CsKSiF6 (F-43m)

CsKSiF6 was built from Cs2SiF6 (Fm-3m) by replacing 50% of the Cs by K in an ordered pattern.

GPAW relaxed the cell in PBEsol, with GPAW's PBE PAW data sets, plane waves to 600 eV, Gaussian smearing of 0.02 eV. That geometry also served for the hybrid HSE06 (VASP). A copy was also relaxed with the machine-learned potential SevenNet-l3i5 and LAK (VASP).

Computing times, on virtual CPUs of a shared server
Method | k-points | One run
PBEsol (GPAW) | 5×5×5 | 80 s on 2 CPUs
LAK (VASP) | 5×5×5 | not given
HSE06 (VASP) | 3×3×3 | not given
SevenNet-l3i5 | n/a | under 1 s on 1 CPU
One run is the wall time to compute the 9-atom cell from scratch, at fixed geometry with those k-points, plus any analysis of its bands, orbitals and charges, which differs between methods.

Cubic, F-43m (No. 216), with a = 8.563 Å
F 24f (0, 0, 0.201)
Si 4a (0, 0, 0)
K 4c (1/4, 1/4, 1/4)
Cs 4d (1/4, 1/4, 3/4)

Si has 6 F at 1.72 Å.

At 0 K, PBEsol finds no imaginary vibration at the zone centre. Its PBEsol energy of mixing from Cs2SiF6 and K2SiF6 in the Fm-3m structure is +17 meV/atom.

Property | PBEsol | HSE06 | SevenNet-l3i5 | LAK
Band gap (eV) | 7.13 | 9.39 | n/a | 7.96
Formation energy (eV/atom) | −3.150 | n/a | −3.181 | −3.409
Volume per atom (Å³) | 17.44 | n/a | 18.49 | 17.06
Bulk modulus (GPa) | 20 | n/a | 15 | n/a
Harmonic-mean electron mass (m_e) | 0.538 | n/a | n/a | 0.535
Shear modulus (GPa) | 9 | n/a | 5 | n/a
Debye temperature from elasticity (K) | 207 | n/a | 158 | n/a

In PBEsol the gap is direct; the valence edge is mainly F p; the conduction edge is mainly F s and Si s. In VASP, PBEsol gives a Debye temperature from elasticity of 181 K.